Relaxed structures: GeSi3O8

One point defect at a time was put into GeSi3O8: O vacancy (site 1 of 3); Si vacancy (site 1 of 2); Si vacancy (site 2 of 2). The perfect cell has 24 atoms. Its lattice was held, and the atoms relaxed.

A neutral O vacancy (site 1 of 3) in GeSi3O8 (Cmmm), 24-atom cell, relaxed in PBEsol (VASP):
{"group": "Imm2", "cell": {"a": 5.987, "b": 10.948, "c": 6.033}, "sites": [["Ge", "2a", 0, 0, 0.9998], ["Ge", "2b", 0, 0.5, 0.1109], ["O", "2a", 0, 0, 0.3092], ["O", "2a", 0, 0, 0.6834], ["O", "2b", 0, 0.5, 0.6418], ["O", "4d", 0, 0.2489, 0.3031], ["O", "4d", 0, 0.249, 0.6931], ["O", "8e", 0.1979, 0.3718, 0.9981], ["O", "8e", 0.199, 0.1315, 0.9914], ["Si", "4d", 0, 0.1251, 0.4956], ["Si", "4d", 0, 0.254, 0.9921], ["Si", "4d", 0, 0.3673, 0.5073]]}

A neutral Si vacancy (site 1 of 2) in GeSi3O8 (Cmmm), 24-atom cell, spin-polarized, relaxed in PBEsol (VASP):
23
Lattice="5.9871 0 0 0 -6.0329 0 -2.9936 3.0165 -5.4742" pbc="T T T"
O 2.994 -1.117 -5.471
Ge 0 0 -5.459
O 2.994 1.117 -5.471
Ge 2.994 -3.016 -5.449
Si 2.994 0 -4.095
O -1.836 -3.016 -4.018
O 1.836 -3.016 -4.018
O -1.187 0 -4.036
O 1.187 0 -4.036
O 2.994 -1.166 -2.751
O 2.994 1.166 -2.751
Si 2.994 -3.016 -2.737
Si 0 0 -2.737
O 0 -4.278 -2.605
O 0 -1.755 -2.605
O 1.791 -3.016 -1.454
O 4.196 -3.016 -1.454
Si 0 -3.016 -1.439
O 1.197 0 -1.42
Si 2.994 0 -1.361
O 4.79 0 -1.42
O 2.994 -4.849 -0.148
O 2.994 -1.184 -0.148

A neutral Si vacancy (site 2 of 2) in GeSi3O8 (Cmmm), 24-atom cell, spin-polarized, relaxed in PBEsol (VASP):
{"group": "Immm", "cell": {"a": 5.987, "b": 6.033, "c": 10.948}, "sites": [["Ge", "4i", 0, 0, 0.2603], ["O", "4g", 0, 0.3043, 0], ["O", "4h", 0, 0.3175, 0.5], ["O", "8l", 0, 0.3117, 0.2533], ["O", "8m", 0.1972, 0, 0.1202], ["O", "8m", 0.2152, 0, 0.3748], ["Si", "2a", 0, 0, 0], ["Si", "4j", 0, 0.5, 0.1242], ["Si", "4j", 0, 0.5, 0.376]]}
